Relaxed structures: CaAsN

In CaAsN, every As atom was replaced by P or Bi. Each began in the structure of CaAsN, and the atoms and the lattice relaxed within its symmetry.

CaAsN (P21/m), relaxed in r2SCAN (VASP):
{"group": "P2_1/m", "cell": {"a": 5.068, "b": 3.941, "c": 5.594, "beta": 97.69}, "sites": [["As", "2e", 0.3291, 0.25, 0.9459], ["Ca", "2e", 0.2294, 0.75, 0.3842], ["N", "2e", 0.264, 0.25, 0.6216]]}

CaAsN (P21/m), relaxed in SCAN+rVV10 (VASP):
{"group": "P2_1/m", "cell": {"a": 5.053, "b": 3.909, "c": 5.58, "beta": 97.46}, "sites": [["As", "2e", 0.3285, 0.25, 0.9469], ["Ca", "2e", 0.2302, 0.75, 0.3839], ["N", "2e", 0.2633, 0.25, 0.6219]]}

CaAsN (P21/m), relaxed in LDA (SIESTA):
{"group": "P2_1/m", "cell": {"a": 4.936, "b": 3.897, "c": 5.496, "beta": 96.42}, "sites": [["As", "2e", 0.3218, 0.25, 0.9512], ["Ca", "2e", 0.2328, 0.75, 0.3882], ["N", "2e", 0.2612, 0.25, 0.6178]]}

CaPN (P21/m), relaxed in r2SCAN (VASP):
{"group": "P2_1/m", "cell": {"a": 5.106, "b": 3.652, "c": 5.462, "beta": 101.06}, "sites": [["Ca", "2e", 0.2154, 0.75, 0.3557], ["N", "2e", 0.2699, 0.25, 0.6346], ["P", "2e", 0.351, 0.25, 0.9372]]}

CaPN (P21/m), relaxed in SCAN+rVV10 (VASP):
{"group": "P2_1/m", "cell": {"a": 5.093, "b": 3.619, "c": 5.456, "beta": 101.05}, "sites": [["Ca", "2e", 0.2158, 0.75, 0.3577], ["N", "2e", 0.2698, 0.25, 0.6357], ["P", "2e", 0.3509, 0.25, 0.9378]]}

CaPN (P21/m), relaxed in LDA (SIESTA):
{"group": "P2_1/m", "cell": {"a": 4.98, "b": 3.622, "c": 5.37, "beta": 100.82}, "sites": [["Ca", "2e", 0.2166, 0.75, 0.357], ["N", "2e", 0.2688, 0.25, 0.6288], ["P", "2e", 0.3494, 0.25, 0.9399]]}

CaBiN (started in Pmmn), relaxed in SCAN+rVV10 (VASP):
{"group": "P2_1/m", "cell": {"a": 4.777, "b": 4.727, "c": 5.661, "beta": 90.03}, "sites": [["Bi", "2e", 0.2503, 0.75, 0.0302], ["Ca", "2e", 0.25, 0.25, 0.5034], ["N", "2e", 0.2499, 0.75, 0.4118]]}

CaPN (P21/m), held on the lattice of CaAsN, relaxed in PBEsol (Quantum ESPRESSO):
{"group": "P2_1/m", "cell": {"a": 4.987, "b": 3.931, "c": 5.546, "beta": 97.42}, "sites": [["Ca", "2e", 0.2265, 0.75, 0.375], ["N", "2e", 0.2714, 0.25, 0.6416], ["P", "2e", 0.3459, 0.25, 0.9418]]}

CaPN (P21/m), held on the lattice of CaAsN, relaxed in r2SCAN (VASP):
{"group": "P2_1/m", "cell": {"a": 5.061, "b": 3.951, "c": 5.591, "beta": 97.78}, "sites": [["Ca", "2e", 0.2255, 0.75, 0.372], ["N", "2e", 0.2717, 0.25, 0.6437], ["P", "2e", 0.3456, 0.25, 0.9397]]}

CaPN (P21/m), held on the lattice of CaAsN, relaxed in SCAN+rVV10 (VASP):
{"group": "P2_1/m", "cell": {"a": 5.045, "b": 3.919, "c": 5.578, "beta": 97.51}, "sites": [["Ca", "2e", 0.226, 0.75, 0.3737], ["N", "2e", 0.2708, 0.25, 0.6471], ["P", "2e", 0.3457, 0.25, 0.9428]]}

CaPN (P21/m), held on the lattice of CaAsN, relaxed in LDA (SIESTA):
{"group": "P2_1/m", "cell": {"a": 4.929, "b": 3.909, "c": 5.492, "beta": 96.52}, "sites": [["Ca", "2e", 0.2283, 0.75, 0.3774], ["N", "2e", 0.2694, 0.25, 0.6411], ["P", "2e", 0.3437, 0.25, 0.9456]]}
